Tetragonal Sr2HfNbO6 from first principles

This crystal was built from Sr2HfTiO6 (I4/m; itself made from SrTiO3 by substitution) by replacing Ti by Nb.

How was it computed?
Structure relaxed by LDA in the program VASP. Relaxed separately: the machine-learned potential SevenNet-0.

Computing times, on virtual CPUs of a shared server
Method | k-points | One run
LDA (VASP) | 7×7×7 | 4.5 min on 1 CPU
SevenNet-0 | n/a | under 1 s on 1 CPU
One run is the wall time to compute the 10-atom cell from scratch, at fixed geometry with those k-points, plus any analysis of its bands, orbitals and charges, which differs between methods.

The density of states is a broadened average over interpolated bands, and can be 20% or more from the value at the Fermi level itself.

Where are the atoms?
data_Sr2HfNbO6
_symmetry_space_group_name_H-M 'I4/m'
_symmetry_Int_Tables_number 87
_cell_length_a 5.629
_cell_length_b 5.629
_cell_length_c 8.116
_cell_angle_alpha 90
_cell_angle_beta 90
_cell_angle_gamma 90
loop_
_atom_site_label
_atom_site_fract_x
_atom_site_fract_y
_atom_site_fract_z
O1 0.1996 0.2944 0
O2 0 0 0.2474
Nb1 0 0 0
Sr1 0 0.5 0.25
Hf1 0 0 0.5

What does the calculation predict?
Formation energy (eV/atom): LDA gives −3.519, SevenNet-0 gives −3.068
Volume per atom (Å³): LDA gives 12.86, SevenNet-0 gives 13.75
Density of states at E_F (states/eV per atom): LDA gives 0.23

It has no band gap in LDA, and the states at the Fermi level are mainly Nb d.

What is known of its stability?
At 0 K, SevenNet-0 finds it unstable, with imaginary vibration at the zone centre (down to 39i cm⁻¹).